Trigonal Pb6GeSn5 from first principles

This crystal was derived from Si6GeSn5 (P3m1; itself made from Si by substitution) by replacing Si by Pb.

How was it computed?
We optimised the atoms and lattice with plane-wave r2SCAN in our DFT code, keeping the symmetry. For comparison we relaxed it with PBEsol (our DFT code) and the machine-learned potential PET-MAD-S 1.6.

Computing times, on virtual CPUs of a shared AMD EPYC server
Method | k-points | One run
r2SCAN (our DFT code) | 8×8×2 | 2 min on 1 CPU
r2SCAN (GPAW) | 8×8×2 | not given
PBEsol (our DFT code) | 8×8×2 | 76 s on 1 CPU
MS-B86bl (VASP) | 8×8×2 | not given
r2SCAN+rVV10 (our DFT code) | 8×8×2 | 3.9 min on 8 CPUs
HSE06 (our DFT code) | 4×4×1 | 1.9 min on 2 CPUs
HISS (our DFT code) | 4×4×1 | 2 min on 2 CPUs
HSE06 (VASP) | 4×4×1 | not given
PET-MAD-S 1.6 | n/a | under 1 s on 1 CPU
One run is the wall time to compute the 12-atom cell from scratch, at fixed geometry with those k-points, plus any analysis of its bands, orbitals and charges, which differs between methods.

A machine-learned potential finds that this structure, once disturbed, distorts and gains at least 42 meV per atom. The density of states is a broadened average over interpolated bands, and can be 20% or more from the value at the Fermi level itself.

Where are the atoms?
The crystal is trigonal (P3m1). Its primitive cell in extended XYZ format, in Å:
12
Lattice="4.7059 0 0 -2.3529 4.0754 0 0 0 23.4087" pbc="T T T"
Pb 2.353 1.358 0.622
Pb 0 0 4.567
Pb 0 0 11.964
Pb 0 0 14.968
Pb 2.353 1.358 16.128
Pb 2.353 1.358 19.128
Ge 0 0 7.34
Sn 2.353 1.358 3.547
Sn 2.353 1.358 8.077
Sn 2.353 1.358 10.946
Sn 0 0 20.159
Sn 0 0 23.005

What does the calculation predict?
Property | Method and value
Formation energy (eV/atom) | r2SCAN gives 0.170, PBEsol gives 0.234, PET-MAD-S 1.6 gives 0.155
Volume per atom (Å³) | r2SCAN gives 37.41, PBEsol gives 36.83, PET-MAD-S 1.6 gives 37.36
Bulk modulus (GPa) | PET-MAD-S 1.6 gives 37
Density of states within 0.4 eV of E_F (states/eV per atom) | r2SCAN gives 0.22, PBEsol gives 0.28

It has no band gap in r2SCAN, and the states at the Fermi level are mainly Pb p and Sn p.

What is known of its stability?
At 0 K, PET-MAD-S 1.6 finds a vibration that is very soft or unstable. In r2SCAN it is unstable against its elements.